Monoclinic SrYAuSe3 from first principles

The starting structure is a calculated one from the Open Quantum Materials Database.

The geometry is from HSE06 (VASP, 450 eV cutoff) under symmetry constraints. Single-point runs followed with SCAN (VASP). Values from r2SCAN (VASP) and the machine-learned potential PET-OMAD-S follow a separate relaxation.

Computing times, on virtual CPUs of a shared Intel Xeon server
Method | k-points | One run
HSE06 (VASP) | 2×4×2 | 12 min on 16 CPUs
r2SCAN (VASP) | 3×6×3 | 4.1 min on 2 CPUs
SCAN (VASP) | 3×6×3 | 12 min on 1 CPU
M08-SO (VASP) | 2×3×2 | 10 min on 12 CPUs
PET-OMAD-S | n/a | under 1 s on 1 CPU
One run is the wall time to compute the 12-atom cell from scratch, at fixed geometry with those k-points, plus any analysis of its bands, orbitals and charges, which differs between methods. Semilocal runs correct the energies, forces and stresses of HSE06 (VASP) for a coarse k-mesh, and a single run's time leaves them out.

The HSE06 k-mesh is coarse, which can put its gap about 0.05 eV off.

The crystal is monoclinic (P21/m). Its primitive cell in fractional coordinates:
a, b, c = 8.356, 4.135, 9.356 Å; α, β, γ = 90°, 104.32°, 90°
Se 0.0922 0.75 0.8651
Se 0.9078 0.25 0.1349
Se 0.5658 0.75 0.8494
Se 0.4342 0.25 0.1506
Se 0.7307 0.75 0.4804
Se 0.2693 0.25 0.5196
Sr 0.2003 0.75 0.2492
Sr 0.7997 0.25 0.7508
Y 0.678 0.75 0.1673
Y 0.322 0.25 0.8327
Au 0.1035 0.75 0.587
Au 0.8965 0.25 0.413

Band gap (eV): HSE06 gives 1.20, r2SCAN gives 0.46, SCAN gives 0.54
Formation energy (eV/atom): HSE06 gives −1.668, r2SCAN gives −1.707, PET-OMAD-S gives −1.492
Volume per atom (Å³): HSE06 gives 26.11, r2SCAN gives 26.17, PET-OMAD-S gives 25.13
Bulk modulus (GPa): PET-OMAD-S gives 46
Harmonic-mean electron mass (m_e): r2SCAN gives 0.278
Harmonic-mean hole mass (m_e): r2SCAN gives 0.47

In HSE06 the valence edge is mainly Se p and Au d. M08-SO typically makes a semiconductor's gap 1.7 eV too wide. The hybrid M08-SO in the program VASP disagrees on the band gap, giving 3.22 eV.

At 0 K, PET-OMAD-S finds no imaginary vibration in a supercell of 24 atoms.